Relaxed structures: Mg2Zr2Zn

In Mg2Zr2Zn, every Mg atom was replaced by Al, Ag or Cd. Each began in the structure of Mg2Zr2Zn, and the atoms and the lattice relaxed within its symmetry.

Mg2Zr2Zn (I4/mmm), relaxed in LDA (VASP):
{"group": "I4/mmm", "cell": {"a": 3.097, "c": 20.307}, "sites": [["Mg", "4e", 0, 0, 0.197], ["Zn", "2a", 0, 0, 0], ["Zr", "4e", 0, 0, 0.4114]]}

Mg2Zr2Zn (I4/mmm), relaxed in N12 (VASP):
{"group": "I4/mmm", "cell": {"a": 3.158, "c": 20.033}, "sites": [["Mg", "4e", 0, 0, 0.2023], ["Zn", "2a", 0, 0, 0], ["Zr", "4e", 0, 0, 0.4095]]}

Al2Zr2Zn (I4/mmm), relaxed in PBEsol (our DFT code):
{"group": "I4/mmm", "cell": {"a": 3.135, "c": 18.084}, "sites": [["Al", "4e", 0, 0, 0.2055], ["Zn", "2a", 0, 0, 0], ["Zr", "4e", 0, 0, 0.3975]]}

Al2Zr2Zn (I4/mmm), relaxed in LDA (VASP):
{"group": "I4/mmm", "cell": {"a": 3.112, "c": 17.948}, "sites": [["Al", "4e", 0, 0, 0.2054], ["Zn", "2a", 0, 0, 0], ["Zr", "4e", 0, 0, 0.3979]]}

Ag2Zr2Zn (I4/mmm), relaxed in PBEsol (our DFT code):
{"group": "I4/mmm", "cell": {"a": 2.991, "c": 20.158}, "sites": [["Ag", "4e", 0, 0, 0.2025], ["Zn", "2a", 0, 0, 0], ["Zr", "4e", 0, 0, 0.404]]}

Ag2Zr2Zn (I4/mmm), relaxed in LDA (VASP):
{"group": "I4/mmm", "cell": {"a": 2.953, "c": 20.049}, "sites": [["Ag", "4e", 0, 0, 0.2029], ["Zn", "2a", 0, 0, 0], ["Zr", "4e", 0, 0, 0.4035]]}

Ag2Zr2Zn (I4/mmm), relaxed in N12 (VASP):
{"group": "I4/mmm", "cell": {"a": 3.027, "c": 20.146}, "sites": [["Ag", "4e", 0, 0, 0.2024], ["Zn", "2a", 0, 0, 0], ["Zr", "4e", 0, 0, 0.4052]]}

Cd2Zr2Zn (I4/mmm), relaxed in PBEsol (our DFT code):
{"group": "I4/mmm", "cell": {"a": 3.098, "c": 20.149}, "sites": [["Cd", "4e", 0, 0, 0.1992], ["Zn", "2a", 0, 0, 0], ["Zr", "4e", 0, 0, 0.4087]]}

Cd2Zr2Zn (I4/mmm), relaxed in LDA (VASP):
{"group": "I4/mmm", "cell": {"a": 3.071, "c": 19.938}, "sites": [["Cd", "4e", 0, 0, 0.1995], ["Zn", "2a", 0, 0, 0], ["Zr", "4e", 0, 0, 0.4087]]}

Cd2Zr2Zn (I4/mmm), relaxed in N12 (VASP):
{"group": "I4/mmm", "cell": {"a": 3.121, "c": 20.263}, "sites": [["Cd", "4e", 0, 0, 0.1989], ["Zn", "2a", 0, 0, 0], ["Zr", "4e", 0, 0, 0.4091]]}

Cd2Zr2Zn (I4/mmm), held on the lattice of Mg2Zr2Zn, relaxed in r2SCAN (our DFT code):
{"group": "I4/mmm", "cell": {"a": 3.168, "c": 20.517}, "sites": [["Cd", "4e", 0, 0, 0.1987], ["Zn", "2a", 0, 0, 0], ["Zr", "4e", 0, 0, 0.4091]]}

Cd2Zr2Zn (I4/mmm), held on the lattice of Mg2Zr2Zn, relaxed in PBEsol (our DFT code):
{"group": "I4/mmm", "cell": {"a": 3.128, "c": 20.513}, "sites": [["Cd", "4e", 0, 0, 0.1983], ["Zn", "2a", 0, 0, 0], ["Zr", "4e", 0, 0, 0.4093]]}

Cd2Zr2Zn (I4/mmm), held on the lattice of Mg2Zr2Zn, relaxed in LDA (VASP):
{"group": "I4/mmm", "cell": {"a": 3.098, "c": 20.302}, "sites": [["Cd", "4e", 0, 0, 0.1987], ["Zn", "2a", 0, 0, 0], ["Zr", "4e", 0, 0, 0.4092]]}

Cd2Zr2Zn (I4/mmm), held on the lattice of Mg2Zr2Zn, relaxed in N12 (VASP):
{"group": "I4/mmm", "cell": {"a": 3.158, "c": 20.028}, "sites": [["Cd", "4e", 0, 0, 0.199], ["Zn", "2a", 0, 0, 0], ["Zr", "4e", 0, 0, 0.4091]]}
